Relaxed structures: TiH

In TiH at 10 GPa, every H atom was replaced by O or F. Each began in the structure of TiH, and the atoms and the lattice relaxed at 10 GPa within its symmetry.

TiO (P42/mmc), at 10 GPa, relaxed in LDA (GPAW):
{"group": "P4_2/mmc", "cell": {"a": 3.063, "c": 4.794}, "sites": [["O", "2e", 0, 0, 0.25], ["Ti", "2c", 0, 0.5, 0]]}

TiF (P42/mmc), at 10 GPa, relaxed in LDA (GPAW):
{"group": "P4_2/mmc", "cell": {"a": 3.349, "c": 4.278}, "sites": [["F", "2e", 0, 0, 0.25], ["Ti", "2c", 0, 0.5, 0]]}
